Relaxed structures: AgCd2AlSe4

A uniaxial stress strained AgCd2AlSe4 along [100]. Positive strain is tensile. Indices refer to the conventional cell of the ordered crystal (Cm). The atoms and the rest of the lattice relaxed, so that the only stress is the imposed one.

AgCd2AlSe4 (Cm), relaxed in HSE06 (VASP):
{"group": "Cm", "cell": {"a": 15.46, "b": 4.183, "c": 7.437, "beta": 116.17}, "sites": [["Ag", "2a", 0.0009, 0, 0.0059], ["Al", "2a", 0.4971, 0, 0.4705], ["Cd", "2a", 0.2363, 0, 0.893], ["Cd", "2a", 0.2552, 0.5, 0.4354], ["Se", "2a", 0.0421, 0, 0.6806], ["Se", "2a", 0.0654, 0.5, 0.2439], ["Se", "2a", 0.3121, 0.5, 0.8176], ["Se", "2a", 0.322, 0, 0.3065]]}

AgCd2AlSe4 (Cm), -3% uniaxial strain along [100], relaxed in HSE06 (VASP):
{"group": "Cm", "cell": {"a": 14.997, "b": 4.217, "c": 7.422, "beta": 114.51}, "sites": [["Ag", "2a", 0.0035, 0, 0.0069], ["Al", "2a", 0.4969, 0, 0.4673], ["Cd", "2a", 0.2357, 0, 0.8994], ["Cd", "2a", 0.2566, 0.5, 0.4428], ["Se", "2a", 0.0403, 0, 0.6719], ["Se", "2a", 0.0662, 0.5, 0.2367], ["Se", "2a", 0.3116, 0.5, 0.8209], ["Se", "2a", 0.3203, 0, 0.3074]]}

AgCd2AlSe4 (Cm), -3% uniaxial strain along [100], relaxed in PBEsol (GPAW):
{"group": "Cm", "cell": {"a": 14.827, "b": 4.198, "c": 7.271, "beta": 114.08}, "sites": [["Ag", "2a", 0.0047, 0, 0.0073], ["Al", "2a", 0.4964, 0, 0.4649], ["Cd", "2a", 0.2334, 0, 0.8975], ["Cd", "2a", 0.2573, 0.5, 0.4461], ["Se", "2a", 0.0397, 0, 0.6747], ["Se", "2a", 0.0677, 0.5, 0.2287], ["Se", "2a", 0.3137, 0.5, 0.828], ["Se", "2a", 0.3181, 0, 0.3061]]}

AgCd2AlSe4 (Cm), -3% uniaxial strain along [100], relaxed in r2SCAN (VASP):
{"group": "Cm", "cell": {"a": 14.944, "b": 4.209, "c": 7.382, "beta": 114.01}, "sites": [["Ag", "2a", 0.0052, 0, 0.003], ["Al", "2a", 0.4961, 0, 0.4641], ["Cd", "2a", 0.2342, 0, 0.9025], ["Cd", "2a", 0.2561, 0.5, 0.447], ["Se", "2a", 0.0402, 0, 0.6687], ["Se", "2a", 0.0666, 0.5, 0.2326], ["Se", "2a", 0.3129, 0.5, 0.8263], ["Se", "2a", 0.3199, 0, 0.3092]]}

AgCd2AlSe4 (Cm), -1.5% uniaxial strain along [100], relaxed in HSE06 (VASP):
{"group": "Cm", "cell": {"a": 15.23, "b": 4.2, "c": 7.431, "beta": 115.39}, "sites": [["Ag", "2a", 0.0026, 0, 0.0069], ["Al", "2a", 0.4967, 0, 0.4689], ["Cd", "2a", 0.2359, 0, 0.8951], ["Cd", "2a", 0.256, 0.5, 0.4392], ["Se", "2a", 0.041, 0, 0.6764], ["Se", "2a", 0.0658, 0.5, 0.2411], ["Se", "2a", 0.3122, 0.5, 0.8194], ["Se", "2a", 0.3209, 0, 0.3063]]}

AgCd2AlSe4 (Cm), -1.5% uniaxial strain along [100], relaxed in PBEsol (GPAW):
{"group": "Cm", "cell": {"a": 15.056, "b": 4.179, "c": 7.284, "beta": 115.01}, "sites": [["Ag", "2a", 0.4969, 0.5, 0.9915], ["Al", "2a", 0.0034, 0.5, 0.5324], ["Cd", "2a", 0.2431, 0, 0.5589], ["Cd", "2a", 0.2661, 0.5, 0.1073], ["Se", "2a", 0.181, 0.5, 0.6957], ["Se", "2a", 0.186, 0, 0.1751], ["Se", "2a", 0.4329, 0, 0.7665], ["Se", "2a", 0.4595, 0.5, 0.3194]]}

AgCd2AlSe4 (Cm), -1.5% uniaxial strain along [100], relaxed in r2SCAN (VASP):
{"group": "Cm", "cell": {"a": 15.175, "b": 4.191, "c": 7.397, "beta": 114.97}, "sites": [["Ag", "2a", 0.004, 0, 0.0042], ["Al", "2a", 0.496, 0, 0.4665], ["Cd", "2a", 0.2348, 0, 0.8975], ["Cd", "2a", 0.2557, 0.5, 0.4425], ["Se", "2a", 0.0407, 0, 0.674], ["Se", "2a", 0.066, 0.5, 0.2376], ["Se", "2a", 0.3134, 0.5, 0.8237], ["Se", "2a", 0.3206, 0, 0.3074]]}

AgCd2AlSe4 (Cm), +1.5% uniaxial strain along [100], relaxed in HSE06 (VASP):
{"group": "Cm", "cell": {"a": 15.695, "b": 4.167, "c": 7.442, "beta": 116.97}, "sites": [["Ag", "2a", 0.0002, 0, 0.9955], ["Al", "2a", 0.0029, 0.5, 0.5288], ["Cd", "2a", 0.2455, 0, 0.5674], ["Cd", "2a", 0.2636, 0.5, 0.1095], ["Se", "2a", 0.1773, 0.5, 0.6933], ["Se", "2a", 0.1876, 0, 0.183], ["Se", "2a", 0.4349, 0, 0.7533], ["Se", "2a", 0.4569, 0.5, 0.3159]]}

AgCd2AlSe4 (Cm), +1.5% uniaxial strain along [100], relaxed in PBEsol (GPAW):
{"group": "Cm", "cell": {"a": 15.515, "b": 4.145, "c": 7.295, "beta": 116.71}, "sites": [["Ag", "2a", 0.0003, 0, 0.0067], ["Al", "2a", 0.4969, 0, 0.4708], ["Cd", "2a", 0.2345, 0, 0.8866], ["Cd", "2a", 0.2554, 0.5, 0.4333], ["Se", "2a", 0.0427, 0, 0.6897], ["Se", "2a", 0.0662, 0.5, 0.2403], ["Se", "2a", 0.3142, 0.5, 0.8218], ["Se", "2a", 0.3208, 0, 0.304]]}

AgCd2AlSe4 (Cm), +1.5% uniaxial strain along [100], relaxed in r2SCAN (VASP):
{"group": "Cm", "cell": {"a": 15.637, "b": 4.159, "c": 7.41, "beta": 116.7}, "sites": [["Ag", "2a", 0.4988, 0.5, 0.9966], ["Al", "2a", 0.0036, 0.5, 0.53], ["Cd", "2a", 0.2456, 0, 0.5656], ["Cd", "2a", 0.2645, 0.5, 0.1094], ["Se", "2a", 0.1777, 0.5, 0.6935], ["Se", "2a", 0.1862, 0, 0.1798], ["Se", "2a", 0.4348, 0, 0.7552], ["Se", "2a", 0.4575, 0.5, 0.3167]]}

AgCd2AlSe4 (Cm), +3% uniaxial strain along [100], relaxed in HSE06 (VASP):
{"group": "Cm", "cell": {"a": 15.927, "b": 4.153, "c": 7.443, "beta": 117.73}, "sites": [["Ag", "2a", 0.4986, 0.5, 0.0026], ["Al", "2a", 0.4972, 0, 0.4718], ["Cd", "2a", 0.2365, 0, 0.8886], ["Cd", "2a", 0.2538, 0.5, 0.43], ["Se", "2a", 0.0441, 0, 0.6872], ["Se", "2a", 0.0649, 0.5, 0.249], ["Se", "2a", 0.3125, 0.5, 0.8167], ["Se", "2a", 0.3235, 0, 0.3075]]}

AgCd2AlSe4 (Cm), +3% uniaxial strain along [100], relaxed in PBEsol (GPAW):
{"group": "Cm", "cell": {"a": 15.744, "b": 4.13, "c": 7.297, "beta": 117.51}, "sites": [["Ag", "2a", 0.499, 0.5, 0.0045], ["Al", "2a", 0.4971, 0, 0.4716], ["Cd", "2a", 0.2347, 0, 0.8846], ["Cd", "2a", 0.2545, 0.5, 0.4303], ["Se", "2a", 0.044, 0, 0.6934], ["Se", "2a", 0.0659, 0.5, 0.2427], ["Se", "2a", 0.3143, 0.5, 0.8213], ["Se", "2a", 0.3216, 0, 0.3048]]}

AgCd2AlSe4 (Cm), +3% uniaxial strain along [100], relaxed in r2SCAN (VASP):
{"group": "Cm", "cell": {"a": 15.869, "b": 4.144, "c": 7.413, "beta": 117.51}, "sites": [["Ag", "2a", 0.4999, 0.5, 0.0018], ["Al", "2a", 0.4965, 0, 0.471], ["Cd", "2a", 0.2357, 0, 0.8881], ["Cd", "2a", 0.2536, 0.5, 0.4312], ["Se", "2a", 0.0436, 0, 0.6871], ["Se", "2a", 0.0649, 0.5, 0.2476], ["Se", "2a", 0.3139, 0.5, 0.8195], ["Se", "2a", 0.323, 0, 0.307]]}

AgCd2AlSe4 (Cm), +3% uniaxial strain along [100], other dimensions held, relaxed in HSE06 (VASP):
{"group": "Cm", "cell": {"a": 15.926, "b": 4.183, "c": 7.482, "beta": 116.85}, "sites": [["Ag", "2a", 0.0027, 0, 0.9945], ["Al", "2a", 0.0025, 0.5, 0.528], ["Cd", "2a", 0.2459, 0, 0.5697], ["Cd", "2a", 0.2634, 0.5, 0.111], ["Se", "2a", 0.1757, 0.5, 0.6922], ["Se", "2a", 0.1883, 0, 0.1852], ["Se", "2a", 0.4344, 0, 0.7516], ["Se", "2a", 0.4559, 0.5, 0.3145]]}

AgCd2AlSe4 (Cm), +3% uniaxial strain along [100], other dimensions held, relaxed in PBEsol (GPAW):
{"group": "Cm", "cell": {"a": 15.744, "b": 4.161, "c": 7.333, "beta": 116.54}, "sites": [["Ag", "2a", 0.002, 0, 0.9941], ["Al", "2a", 0.0027, 0.5, 0.5278], ["Cd", "2a", 0.246, 0, 0.5698], ["Cd", "2a", 0.2645, 0.5, 0.113], ["Se", "2a", 0.1777, 0.5, 0.6941], ["Se", "2a", 0.1863, 0, 0.1809], ["Se", "2a", 0.4341, 0, 0.7591], ["Se", "2a", 0.4556, 0.5, 0.3079]]}

AgCd2AlSe4 (Cm), +3% uniaxial strain along [100], other dimensions held, relaxed in r2SCAN (VASP):
{"group": "Cm", "cell": {"a": 15.868, "b": 4.174, "c": 7.449, "beta": 116.52}, "sites": [["Ag", "2a", 0.0017, 0, 0.9957], ["Al", "2a", 0.0031, 0.5, 0.5287], ["Cd", "2a", 0.2462, 0, 0.5686], ["Cd", "2a", 0.2642, 0.5, 0.1106], ["Se", "2a", 0.1759, 0.5, 0.6924], ["Se", "2a", 0.187, 0, 0.1827], ["Se", "2a", 0.4345, 0, 0.7534], ["Se", "2a", 0.4564, 0.5, 0.3144]]}
